Relaxed structures: In2Ga2S3Se

One point defect at a time was put into In2Ga2S3Se: S-on-In antisite (site 2 of 2); O interstitial. The perfect cell has 32 atoms. Its lattice was held, and the atoms relaxed.

A neutral S-on-In antisite (site 2 of 2) in In2Ga2S3Se (R3m), 32-atom cell, spin-polarized, relaxed in r2SCAN+D3(BJ):
32
Lattice="-3.774 6.5367 0 -3.774 -6.5367 0 0 4.3578 16.0558" pbc="T T T"
In -3.962 0.081 1.286
In -5.769 3.329 1.277
In -2.051 3.389 1.287
In -0.284 0.161 1.694
S -3.894 2.247 2.541
S -3.919 -4.126 2.621
S -2.163 -1.083 2.621
S -5.836 -0.99 2.562
Se -3.769 -0.002 5.701
Se -5.662 3.269 5.693
Se -1.883 3.265 5.702
Se -3.775 6.537 5.73
Ga -5.646 -1.098 6.842
Ga -3.777 2.18 6.83
Ga -3.766 -4.348 6.856
Ga -1.893 -1.102 6.855
Ga -3.755 2.167 9.242
Ga -5.644 5.427 9.281
Ga -1.848 5.425 9.262
Ga -3.748 8.71 9.282
S -5.624 1.066 10.222
S -1.879 1.084 10.207
S -3.736 4.337 10.22
S -3.749 -2.193 10.273
S -5.167 5.659 13.097
S -3.708 8.187 13.094
S -3.747 2.164 13.362
S -1.364 5.146 13.981
In -5.633 1.086 14.584
In -1.851 1.068 14.57
In -3.756 4.338 14.583
S -3.738 -2.199 15.295

A neutral S-on-In antisite (site 2 of 2) in In2Ga2S3Se (R3m), 32-atom cell, spin-polarized, relaxed in rVV10:
32
Lattice="-3.8555 6.6779 0 -3.8555 -6.6779 0 0 4.4519 15.9964" pbc="T T T"
In -4.042 0.078 1.306
In -5.887 3.397 1.29
In -2.09 3.458 1.306
In -0.276 0.157 1.669
S -3.997 -4.235 2.641
S -2.188 -1.101 2.64
S -5.963 -1.011 2.591
S -3.973 2.292 2.573
Se -3.848 -0.003 5.634
Se -5.786 3.341 5.622
Se -1.921 3.336 5.635
Se -3.853 6.678 5.678
Ga -3.845 -4.438 6.818
Ga -5.762 -1.124 6.806
Ga -1.934 -1.128 6.818
Ga -3.859 2.229 6.783
Ga -3.832 2.213 9.24
Ga -5.764 5.54 9.292
Ga -1.879 5.538 9.274
Ga -3.824 8.901 9.292
S -5.738 1.088 10.239
S -1.921 1.11 10.218
S -3.81 4.426 10.239
S -3.824 -2.243 10.312
S -5.327 5.752 13.012
S -3.791 8.418 13.014
S -3.824 2.206 13.262
S -1.43 5.276 13.872
In -5.759 1.123 14.496
In -1.887 1.088 14.478
In -3.853 4.423 14.496
S -3.833 -2.238 15.156

A neutral O interstitial in In2Ga2S3Se (R3m), 32-atom cell, relaxed in r2SCAN+D3(BJ):
33
Lattice="-3.774 6.5367 0 -3.774 -6.5367 0 0 4.3578 16.0558" pbc="T T T"
In -3.78 0.049 1.33
In -5.661 3.313 1.313
In -3.768 6.586 1.33
In -1.887 3.308 1.369
S -1.887 -1.046 2.54
S -3.756 -4.315 2.575
S -5.661 -1.039 2.57
S -3.792 2.222 2.575
Se -3.741 -0.177 5.66
Se -5.661 2.988 5.738
Se -1.887 3.177 5.697
Se -3.807 6.36 5.66
Ga -3.83 -4.561 6.821
Ga -3.718 1.976 6.821
Ga -5.661 -1.176 6.858
Ga -1.887 -0.738 7.132
O -5.661 3.964 7.268
Ga -3.797 2.321 9.261
Ga -1.887 5.545 9.287
Ga -3.751 8.858 9.261
Ga -5.661 5.801 9.517
S -5.661 1.199 10.239
S -3.761 -2.038 10.262
S -3.787 4.499 10.262
S -1.887 1.424 10.439
S -3.792 2.242 13.398
S -5.661 5.514 13.367
S -1.887 5.517 13.389
S -3.756 8.779 13.398
In -3.769 -2.109 14.601
In -5.661 1.146 14.638
In -1.887 1.155 14.586
In -3.779 4.428 14.601

A neutral O interstitial in In2Ga2S3Se (R3m), 32-atom cell, relaxed in rVV10:
33
Lattice="-3.8555 6.6779 0 -3.8555 -6.6779 0 0 4.4519 15.9964" pbc="T T T"
In -5.783 3.388 1.332
In -3.861 0.048 1.35
In -1.928 3.38 1.392
In -3.85 6.726 1.35
S -3.834 -4.41 2.608
S -5.783 -1.061 2.605
S -1.928 -1.067 2.577
S -3.876 2.268 2.608
Se -3.819 -0.183 5.603
Se -5.783 3.063 5.63
Se -1.928 3.257 5.615
Se -3.892 6.495 5.603
Ga -3.907 -4.643 6.757
Ga -5.783 -1.203 6.823
Ga -3.804 2.034 6.757
Ga -1.928 -0.782 7.099
O -5.783 4.025 7.225
Ga -3.89 2.385 9.245
Ga -3.821 9.062 9.245
Ga -1.928 5.659 9.298
Ga -5.783 5.908 9.525
S -5.783 1.229 10.249
S -3.848 -2.087 10.297
S -3.863 4.591 10.297
S -1.928 1.454 10.425
S -3.874 2.291 13.304
S -5.783 5.635 13.278
S -1.928 5.639 13.297
S -3.837 8.969 13.304
In -3.852 -2.155 14.516
In -1.928 1.184 14.503
In -3.858 4.523 14.516
In -5.783 1.173 14.556

A neutral O interstitial in In2Ga2S3Se (R3m), 32-atom cell, relaxed in r2SCAN+D4:
33
Lattice="-3.778 6.5436 0 -3.778 -6.5436 0 0 4.3624 16.1152" pbc="T T T"
In -3.783 0.05 1.331
In -5.667 3.317 1.314
In -3.772 6.594 1.331
In -1.889 3.313 1.368
S -1.889 -1.046 2.54
S -3.761 -4.319 2.574
S -5.667 -1.039 2.57
S -3.795 2.225 2.574
Se -3.745 -0.176 5.691
Se -1.889 3.18 5.728
Se -3.811 6.368 5.691
Se -5.667 2.989 5.768
Ga -3.834 -4.565 6.852
Ga -5.667 -1.178 6.888
Ga -3.722 1.978 6.852
Ga -1.889 -0.741 7.16
O -5.667 3.969 7.295
Ga -3.801 2.324 9.293
Ga -1.889 5.55 9.318
Ga -3.755 8.867 9.293
Ga -5.667 5.806 9.546
S -3.765 -2.04 10.292
S -5.667 1.2 10.268
S -3.791 4.503 10.292
S -1.889 1.424 10.469
S -5.667 5.519 13.427
S -1.889 5.522 13.448
S -3.795 2.245 13.456
S -3.761 8.788 13.456
In -1.889 1.156 14.644
In -3.774 -2.112 14.659
In -5.667 1.147 14.694
In -3.782 4.432 14.659
